Relaxed structures: NaI

Biaxial strain was applied to NaI in the (111) plane. Positive strain is tensile. The atoms and the rest of the lattice relaxed, so that the only stress is the imposed one.

NaI (Fm-3m), relaxed in PBE (CP2K):
{"group": "Fm-3m", "cell": {"a": 6.564}, "sites": [["I", "4b", 0, 0, 0.5], ["Na", "4a", 0, 0, 0]]}

NaI (Fm-3m), -1% biaxial strain in the (111) plane, relaxed in PBEsol (GPAW):
{"group": "R-3m", "cell": {"a": 4.484, "c": 11.199}, "sites": [["I", "3b", 0, 0, 0.5], ["Na", "3a", 0, 0, 0]]}

NaI (Fm-3m), -0.5% biaxial strain in the (111) plane, relaxed in PBEsol (GPAW):
{"group": "R-3m", "cell": {"a": 4.506, "c": 11.146}, "sites": [["I", "3b", 0, 0, 0.5], ["Na", "3a", 0, 0, 0]]}

NaI (Fm-3m), -0.5% biaxial strain in the (111) plane, relaxed in AM05 (VASP):
{"group": "R-3m", "cell": {"a": 4.566, "c": 11.289}, "sites": [["I", "3b", 0, 0, 0.5], ["Na", "3a", 0, 0, 0]]}

NaI (Fm-3m), -0.5% biaxial strain in the (111) plane, relaxed in TPSS (VASP):
{"group": "R-3m", "cell": {"a": 4.575, "c": 11.311}, "sites": [["I", "3b", 0, 0, 0.5], ["Na", "3a", 0, 0, 0]]}

NaI (Fm-3m), -0.5% biaxial strain in the (111) plane, relaxed in PBE (CP2K):
{"group": "R-3m", "cell": {"a": 4.618, "c": 11.416}, "sites": [["I", "3b", 0, 0, 0.5], ["Na", "3a", 0, 0, 0]]}

NaI (Fm-3m), +0.5% biaxial strain in the (111) plane, relaxed in PBEsol (GPAW):
{"group": "R-3m", "cell": {"a": 4.552, "c": 11.04}, "sites": [["I", "3b", 0, 0, 0.5], ["Na", "3a", 0, 0, 0]]}

NaI (Fm-3m), +0.5% biaxial strain in the (111) plane, relaxed in AM05 (VASP):
{"group": "R-3m", "cell": {"a": 4.612, "c": 11.192}, "sites": [["I", "3b", 0, 0, 0.5], ["Na", "3a", 0, 0, 0]]}

NaI (Fm-3m), +0.5% biaxial strain in the (111) plane, relaxed in TPSS (VASP):
{"group": "R-3m", "cell": {"a": 4.621, "c": 11.215}, "sites": [["I", "3b", 0, 0, 0.5], ["Na", "3a", 0, 0, 0]]}

NaI (Fm-3m), +0.5% biaxial strain in the (111) plane, relaxed in PBE (CP2K):
{"group": "R-3m", "cell": {"a": 4.665, "c": 11.325}, "sites": [["I", "3b", 0, 0, 0.5], ["Na", "3a", 0, 0, 0]]}

NaI (Fm-3m), +1% biaxial strain in the (111) plane, relaxed in PBEsol (GPAW):
{"group": "R-3m", "cell": {"a": 4.574, "c": 10.987}, "sites": [["I", "3b", 0, 0, 0.5], ["Na", "3a", 0, 0, 0]]}

NaI (Fm-3m), +1% biaxial strain in the (111) plane, other dimensions held, relaxed in PBEsol (GPAW):
{"group": "R-3m", "cell": {"a": 4.574, "c": 11.093}, "sites": [["I", "3b", 0, 0, 0.5], ["Na", "3a", 0, 0, 0]]}

NaI (Fm-3m), +1% biaxial strain in the (111) plane, other dimensions held, relaxed in AM05 (VASP):
{"group": "R-3m", "cell": {"a": 4.635, "c": 11.24}, "sites": [["I", "3b", 0, 0, 0.5], ["Na", "3a", 0, 0, 0]]}

NaI (Fm-3m), +1% biaxial strain in the (111) plane, other dimensions held, relaxed in TPSS (VASP):
{"group": "R-3m", "cell": {"a": 4.644, "c": 11.263}, "sites": [["I", "3b", 0, 0, 0.5], ["Na", "3a", 0, 0, 0]]}

NaI (Fm-3m), +1% biaxial strain in the (111) plane, other dimensions held, relaxed in PBE (CP2K):
{"group": "R-3m", "cell": {"a": 4.688, "c": 11.37}, "sites": [["I", "3b", 0, 0, 0.5], ["Na", "3a", 0, 0, 0]]}
